Relaxed structures: TaNBr

In TaNBr, every Ta atom was replaced by V or Nb. Each began in the structure of TaNBr, and the atoms and the lattice relaxed within its symmetry.

VNBr (P-3m1), spin-polarized, unstable to distortion according to a learned potential, relaxed in PBE+D3(BJ) (VASP):
{"group": "P-3m1", "cell": {"a": 3.078, "c": 22.574}, "sites": [["Br", "2d", "1/3", "2/3", 0.4222], ["Br", "2d", "1/3", "2/3", 0.7247], ["N", "2d", "1/3", "2/3", 0.0408], ["N", "2d", "1/3", "2/3", 0.8462], ["V", "1a", 0, 0, 0], ["V", "1b", 0, 0, 0.5], ["V", "2c", 0, 0, 0.1854]]}

VNBr (P-3m1), held on the lattice of TaNBr, spin-polarized, relaxed in PBE+D3(BJ) (VASP):
{"group": "P-3m1", "cell": {"a": 3.207, "c": 23.358}, "sites": [["Br", "2d", "1/3", "2/3", 0.4264], ["Br", "2d", "1/3", "2/3", 0.7275], ["N", "2d", "1/3", "2/3", 0.0369], ["N", "2d", "1/3", "2/3", 0.8434], ["V", "1a", 0, 0, 0], ["V", "1b", 0, 0, 0.5], ["V", "2c", 0, 0, 0.1844]]}
